Be2LaScO5 (Cc)

Be2LaScO5 was built from Be2LaYO5 (Cc; itself made from Be2La2O5 by substitution) by replacing Y by Sc.

Method
We optimised the atoms and lattice with plane-wave PBEsol in Quantum ESPRESSO, keeping the symmetry. We then ran the hybrid HSEsol (VASP) on the result. For comparison we relaxed it with the machine-learned potential SevenNet-l3i5.

Computing times, on virtual CPUs of a shared server
Method | k-points | One run
PBEsol (Quantum ESPRESSO) | 5×5×3 | 2.7 min on 6 CPUs
revTPSS (VASP) | 5×5×3 | not given
HSEsol (VASP) | 3×3×2 | not given
SevenNet-l3i5 | n/a | 1.6 s on 1 CPU
One run is the wall time to compute the 18-atom cell from scratch, at fixed geometry with those k-points, plus any analysis of its bands, orbitals and charges, which differs between methods.

Structure
data_Be2LaScO5
_symmetry_space_group_name_H-M 'Cc'
_symmetry_Int_Tables_number 9
_cell_length_a 7.336
_cell_length_b 7.15
_cell_length_c 7.496
_cell_angle_alpha 90
_cell_angle_beta 90.06
_cell_angle_gamma 90
loop_
_atom_site_label
_atom_site_fract_x
_atom_site_fract_y
_atom_site_fract_z
Be1 0.4652 0.1959 0.5525
Be2 0.0467 0.2577 0.4795
O1 0.0473 0.2316 0.2567
O2 0.0127 0.5223 0.0308
O3 0.3726 0.3407 0.0679
O4 0.0741 0.1709 0.9128
O5 0.2466 0.2067 0.5555
Sc1 0.2322 0.086 0.1019
La1 0.2525 0.5431 0.2925

La has 8 O at 2.39 to 2.70 Å; Sc has 5 O at 1.93 to 2.17 Å; Be has 4 O at 1.60 to 1.72 Å.

Stability
At 0 K, SevenNet-l3i5 finds no imaginary vibration in a supercell of 72 atoms.

Properties
Property | Method and value
Band gap (eV) | PBEsol gives 4.26, HSEsol gives 5.84
Formation energy (eV/atom) | PBEsol gives −3.147, SevenNet-l3i5 gives −3.074
Volume per atom (Å³) | PBEsol gives 10.92, SevenNet-l3i5 gives 11.41
Bulk modulus (GPa) | SevenNet-l3i5 gives 93
Harmonic-mean electron mass (m_e) | PBEsol gives 1.278
Harmonic-mean hole mass (m_e) | PBEsol gives 1.23

In PBEsol the gap is direct; the valence edge is mainly O p.